Relaxed structures: YVO4

The amount of Ge in YVO4 was varied, by putting it in place of one V atom in cells of 48 and 24 atoms. In each cell the atoms and the lattice relaxed.

Ge substituting for V in YVO4 (I41/a), 12.5% Ge, spin-polarized, relaxed in r2SCAN:
{"group": "I-4", "cell": {"a": 7.115, "c": 22.399}, "sites": [["Ge", "2c", 0, 0.5, 0.25], ["O", "8g", 0.05, 0.196, 0.3351], ["O", "8g", 0.0505, 0.6961, 0.5849], ["O", "8g", 0.0519, 0.1967, 0.8347], ["O", "8g", 0.0521, 0.6955, 0.0842], ["O", "8g", 0.0527, 0.3016, 0.7094], ["O", "8g", 0.0539, 0.8014, 0.9596], ["O", "8g", 0.0547, 0.8009, 0.4598], ["O", "8g", 0.0575, 0.2945, 0.2098], ["V", "2a", 0, 0, 0], ["V", "2b", 0, 0, 0.5], ["V", "2d", 0, 0.5, 0.75], ["V", "8g", 0.2492, 0.2498, 0.3752], ["Y", "4e", 0, 0, 0.2499], ["Y", "4f", 0, 0.5, 0.5004], ["Y", "8g", 0.2471, 0.2504, 0.1254]]}

Ge substituting for V in YVO4 (I41/a), 12.5% Ge, spin-polarized, relaxed in PBEsol:
{"group": "I-4", "cell": {"a": 7.082, "c": 22.259}, "sites": [["Ge", "2c", 0, 0.5, 0.25], ["O", "8g", 0.0485, 0.1979, 0.8346], ["O", "8g", 0.0495, 0.1955, 0.3344], ["O", "8g", 0.0505, 0.6966, 0.5847], ["O", "8g", 0.0519, 0.3003, 0.7091], ["O", "8g", 0.0521, 0.6957, 0.0837], ["O", "8g", 0.0546, 0.2932, 0.2085], ["O", "8g", 0.0547, 0.8006, 0.9593], ["O", "8g", 0.0553, 0.8, 0.4596], ["V", "2a", 0, 0, 0], ["V", "2b", 0, 0, 0.5], ["V", "2d", 0, 0.5, 0.75], ["V", "8g", 0.2498, 0.7498, 0.1253], ["Y", "4e", 0, 0, 0.2492], ["Y", "4f", 0, 0.5, 0.5006], ["Y", "8g", 0.2467, 0.2516, 0.1257]]}

Ge substituting for V in YVO4 (I41/a), 12.5% Ge, spin-polarized, relaxed in HISS:
{"group": "I-4", "cell": {"a": 7.08, "c": 22.313}, "sites": [["Ge", "2c", 0, 0.5, 0.25], ["O", "8g", 0.0508, 0.1977, 0.336], ["O", "8g", 0.052, 0.6951, 0.0848], ["O", "8g", 0.0524, 0.6951, 0.5851], ["O", "8g", 0.0535, 0.3037, 0.7097], ["O", "8g", 0.0537, 0.803, 0.9601], ["O", "8g", 0.055, 0.803, 0.4602], ["O", "8g", 0.0569, 0.194, 0.835], ["O", "8g", 0.0615, 0.2949, 0.2116], ["V", "2a", 0, 0, 0], ["V", "2b", 0, 0, 0.5], ["V", "2d", 0, 0.5, 0.75], ["V", "8g", 0.2485, 0.2501, 0.3755], ["Y", "4e", 0, 0, 0.2512], ["Y", "4f", 0, 0.5, 0.5], ["Y", "8g", 0.248, 0.751, 0.875]]}

Ge substituting for V in YVO4 (I41/a), 25% Ge, spin-polarized, relaxed in r2SCAN:
24
Lattice="-2.5186 -2.5172 -5.5945 2.5186 2.5172 -5.5945 5.0357 -5.0328 0" pbc="T T T"
O 3.784 -3.254 -10.292
O 1.247 -1.788 -10.281
Y 0 -2.517 -8.385
Ge 2.518 0 -8.39
O 3.25 -3.768 -7.485
O 1.767 -1.315 -7.483
O 0.732 -3.772 -6.505
O 5.772 -3.757 -6.489
O -0.732 -1.261 -6.505
O 4.3 -1.275 -6.489
Y -2.494 -2.523 -5.595
Y 2.494 -2.511 -5.595
V 0.005 0.001 -5.595
V 5.032 0 -5.595
O 3.77 -4.295 -4.697
O 1.271 -0.729 -4.686
O 1.316 -3.267 -3.703
O 6.301 -3.251 -3.707
O -1.317 -1.766 -3.703
O 3.771 -1.781 -3.707
Y 2.517 -5.033 -2.804
V 5.036 -2.516 -2.8
O 4.303 -3.781 -1.891
O 0.751 -1.201 -1.888

Ge substituting for V in YVO4 (I41/a), 25% Ge, spin-polarized, relaxed in PBEsol:
24
Lattice="-2.5074 -2.5072 -5.5563 2.5074 2.5072 -5.5563 5.0133 -5.0128 0" pbc="T T T"
O 3.769 -3.253 -10.218
O 1.239 -1.775 -10.197
Y 0 -2.507 -8.321
Ge 2.507 0 -8.332
O 3.243 -3.748 -7.43
O 1.743 -1.309 -7.41
O 0.744 -3.753 -6.468
O 5.749 -3.742 -6.454
O -0.745 -1.261 -6.468
O 4.279 -1.27 -6.454
V -0.003 -5.01 -5.557
Y -2.485 -2.517 -5.557
Y 2.484 -2.496 -5.557
V 0.002 -0.004 -5.557
O 3.751 -4.266 -4.662
O 1.267 -0.731 -4.641
O 1.312 -3.269 -3.696
O 6.279 -3.242 -3.689
O 3.749 -1.77 -3.689
O -1.313 -1.745 -3.696
Y 2.506 -5.013 -2.79
V 5.014 -2.506 -2.781
O 4.277 -3.771 -1.873
O 0.763 -1.197 -1.854

Ge substituting for V in YVO4 (I41/a), 25% Ge, spin-polarized, relaxed in HISS (doubtful: the cells may differ in a second way, such as a distortion that only some of them made, so their differences needn't come from the stated change):
24
Lattice="-2.5095 -2.5162 -5.5734 2.5095 2.5162 -5.5734 4.9862 -4.9996 0" pbc="T T T"
O 3.739 -3.226 -10.274
O 1.237 -1.776 -10.236
V 2.485 -5.008 -8.347
O 3.195 -3.733 -7.466
O 1.778 -1.291 -7.456
O 0.679 -3.764 -6.483
O 5.731 -3.752 -6.454
O -0.695 -1.252 -6.483
O 4.258 -1.231 -6.454
V 0.01 -0.002 -5.571
V 4.992 0.019 -5.571
Y 2.493 -7.494 -5.538
Y 2.476 -2.522 -5.538
O 3.74 -4.274 -4.701
O 1.256 -0.724 -4.663
O 1.297 -3.263 -3.69
O 6.238 -3.206 -3.674
O -1.313 -1.753 -3.69
O 3.75 -1.777 -3.674
Ge -0.008 -2.508 -2.855
Y 2.485 -5.008 -2.799
Y 2.501 0.008 -2.799
O 4.285 -3.766 -1.892
O 0.715 -1.209 -1.882
